Relaxed structures: SrPd2In

In SrPd2In, a fraction x of the In atoms was replaced by Ga. Every composition used one cell of 16 atoms with 4 of these sites, and the atoms and the lattice relaxed.

SrPd2In (Pmmn), relaxed in PBEsol (VASP):
{"group": "Pmmn", "origin": 2, "cell": {"a": 4.552, "b": 7.078, "c": 5.751}, "sites": [["In", "2b", 0.25, 0.75, 0.3354], ["Pd", "4e", 0.25, 0.0509, 0.6335], ["Sr", "2a", 0.25, 0.25, 0.1532]]}

Sr4Pd8In3Ga (Fmm2), relaxed in PBEsol (VASP):
{"group": "Fmm2", "cell": {"a": 8.977, "b": 14.026, "c": 11.537}, "sites": [["Ga", "4a", 0, 0, 0.0635], ["In", "4a", 0, 0, 0.5898], ["In", "8b", 0.25, 0.25, 0.4186], ["Pd", "8c", 0, 0.147, 0.9314], ["Pd", "8c", 0, 0.1495, 0.4377], ["Pd", "16e", 0.2419, 0.0974, 0.0682], ["Sr", "8c", 0, 0.2474, 0.1742], ["Sr", "8d", 0.242, 0, 0.3251]]}

Sr2Pd4InGa (C2/c), relaxed in PBEsol (VASP):
{"group": "C2/c", "cell": {"a": 8.859, "b": 11.571, "c": 8.224, "beta": 122.47}, "sites": [["Ga", "4e", 0, 0.0625, 0.75], ["In", "4e", 0, 0.4118, 0.25], ["Pd", "8f", 0.1415, 0.0703, 0.5487], ["Pd", "8f", 0.1607, 0.4364, 0.0544], ["Sr", "8f", 0.2448, 0.3241, 0.7549]]}

Sr4Pd8InGa3 (Fmm2), relaxed in PBEsol (VASP):
{"group": "Fmm2", "cell": {"a": 8.733, "b": 13.764, "c": 11.601}, "sites": [["Ga", "4a", 0, 0, 0.9385], ["Ga", "8b", 0.25, 0.25, 0.0693], ["In", "4a", 0, 0, 0.412], ["Pd", "8c", 0, 0.1509, 0.0724], ["Pd", "8c", 0, 0.1538, 0.5647], ["Pd", "16e", 0.2419, 0.101, 0.9349], ["Sr", "8c", 0, 0.2476, 0.8218], ["Sr", "8d", 0.2423, 0, 0.6768]]}

SrPd2Ga (Pmmn), relaxed in PBEsol (VASP):
{"group": "Pmmn", "origin": 2, "cell": {"a": 4.304, "b": 6.827, "c": 5.813}, "sites": [["Ga", "2b", 0.25, 0.75, 0.3636], ["Pd", "4e", 0.25, 0.0518, 0.6338], ["Sr", "2a", 0.25, 0.25, 0.1416]]}
